Relaxed structures: CdHgZn2Se4

In CdHgZn2Se4, one Hg atom in 4 was replaced by Li or In. All runs used one cell of 32 atoms, in which the atoms and the lattice relaxed.

Li substituting for Hg in CdHgZn2Se4 (Pmm2), 1 in 4, relaxed in r2SCAN:
{"group": "Fmm2", "cell": {"a": 16.456, "b": 16.457, "c": 11.965}, "sites": [["Cd", "8b", 0.25, 0.25, 0.375], ["Cd", "8d", 0.2449, 0, 0.3773], ["Hg", "4a", 0, 0, 0.875], ["Hg", "8c", 0, 0.2429, 0.3709], ["Li", "4a", 0, 0, 0.378], ["Se", "8c", 0, 0.116, 0.24], ["Se", "8c", 0, 0.1267, 0.7379], ["Se", "8d", 0.1185, 0, 0.509], ["Se", "8d", 0.1271, 0, 0.0111], ["Se", "16e", 0.1249, 0.2494, 0.5131], ["Se", "16e", 0.2493, 0.1247, 0.2382], ["Zn", "16e", 0.1225, 0.1252, 0.1261], ["Zn", "16e", 0.1257, 0.1218, 0.6237]]}

Li substituting for Hg in CdHgZn2Se4 (Pmm2), 1 in 4, relaxed in PBEsol:
{"group": "Fmm2", "cell": {"a": 16.345, "b": 16.349, "c": 11.869}, "sites": [["Cd", "8b", 0.25, 0.25, 0.3749], ["Cd", "8c", 0, 0.2446, 0.8723], ["Hg", "4a", 0, 0, 0.3752], ["Hg", "8d", 0.2428, 0, 0.8793], ["Li", "4a", 0, 0, 0.872], ["Se", "8c", 0, 0.1181, 0.7411], ["Se", "8c", 0, 0.1272, 0.2394], ["Se", "8d", 0.1154, 0, 0.0099], ["Se", "8d", 0.1269, 0, 0.5117], ["Se", "16e", 0.1246, 0.2491, 0.0114], ["Se", "16e", 0.2493, 0.1248, 0.7373], ["Zn", "16e", 0.1219, 0.1259, 0.6259], ["Zn", "16e", 0.1252, 0.1225, 0.1242]]}

In substituting for Hg in CdHgZn2Se4 (Pmm2), 1 in 4, relaxed in r2SCAN:
{"group": "Fmm2", "cell": {"a": 16.677, "b": 16.712, "c": 11.987}, "sites": [["Cd", "8b", 0.25, 0.25, 0.3743], ["Cd", "8d", 0.2476, 0, 0.8735], ["Hg", "4a", 0, 0, 0.875], ["Hg", "8c", 0, 0.2459, 0.8776], ["In", "4a", 0, 0, 0.3733], ["Se", "8c", 0, 0.1246, 0.7343], ["Se", "8c", 0, 0.1248, 0.2388], ["Se", "8d", 0.1247, 0, 0.5094], ["Se", "8d", 0.1259, 0, 0.0139], ["Se", "16e", 0.1264, 0.2488, 0.0135], ["Se", "16e", 0.2489, 0.1248, 0.7385], ["Zn", "16e", 0.1249, 0.1269, 0.6246], ["Zn", "16e", 0.127, 0.1243, 0.1254]]}

In substituting for Hg in CdHgZn2Se4 (Pmm2), 1 in 4, relaxed in PBEsol:
{"group": "Fmm2", "cell": {"a": 16.579, "b": 16.607, "c": 11.88}, "sites": [["Cd", "8b", 0.25, 0.25, 0.3743], ["Cd", "8d", 0.2481, 0, 0.8735], ["Hg", "4a", 0, 0, 0.8749], ["Hg", "8c", 0, 0.247, 0.8776], ["In", "4a", 0, 0, 0.3736], ["Se", "8c", 0, 0.1248, 0.7355], ["Se", "8c", 0, 0.1253, 0.2382], ["Se", "8d", 0.1252, 0, 0.5103], ["Se", "8d", 0.1258, 0, 0.0131], ["Se", "16e", 0.1263, 0.2489, 0.013], ["Se", "16e", 0.249, 0.1249, 0.7387], ["Zn", "16e", 0.1248, 0.1268, 0.6249], ["Zn", "16e", 0.127, 0.1243, 0.1251]]}
